Relaxed structures: Li2TaNbO6

Biaxial strain was applied to Li2TaNbO6 in the (0001) plane. Positive strain is tensile. The atoms and the rest of the lattice relaxed, so that the only stress is the imposed one.

Li2TaNbO6 (R3), -1.2% biaxial strain in the (0001) plane, relaxed in PBE (VASP):
{"group": "R3", "cell": {"a": 5.187, "c": 14.505}, "sites": [["Li", "3a", 0, 0, 0.3544], ["Li", "3a", 0, 0, 0.6401], ["Nb", "3a", 0, 0, 0.146], ["O", "9b", 0.0165, 0.6401, 0.4236], ["O", "9b", 0.0429, 0.3504, 0.9115], ["Ta", "3a", 0, 0, 0.8539]]}

Li2TaNbO6 (R3), +1.2% biaxial strain in the (0001) plane, relaxed in PBE (VASP):
{"group": "R3", "cell": {"a": 5.313, "c": 14.408}, "sites": [["Li", "3a", 0, 0, 0.3616], ["Li", "3a", 0, 0, 0.6448], ["Nb", "3a", 0, 0, 0.8535], ["O", "9b", 0.0142, 0.3817, 0.4219], ["O", "9b", 0.0492, 0.702, 0.9093], ["Ta", "3a", 0, 0, 0.1465]]}

Li2TaNbO6 (R3), +2.4% biaxial strain in the (0001) plane, relaxed in PBE (VASP):
{"group": "R3", "cell": {"a": 5.376, "c": 14.375}, "sites": [["Li", "3a", 0, 0, 0.3548], ["Li", "3a", 0, 0, 0.6383], ["Nb", "3a", 0, 0, 0.1465], ["O", "9b", 0.0127, 0.6267, 0.4242], ["O", "9b", 0.0513, 0.3462, 0.9114], ["Ta", "3a", 0, 0, 0.8536]]}

Li2TaNbO6 (R3), +2.4% biaxial strain in the (0001) plane, other dimensions held, relaxed in PBE (VASP):
{"group": "R3", "cell": {"a": 5.376, "c": 14.453}, "sites": [["Li", "3a", 0, 0, 0.3544], ["Li", "3a", 0, 0, 0.6385], ["Nb", "3a", 0, 0, 0.1467], ["O", "9b", 0.0126, 0.6262, 0.4245], ["O", "9b", 0.0516, 0.3461, 0.9112], ["Ta", "3a", 0, 0, 0.8535]]}
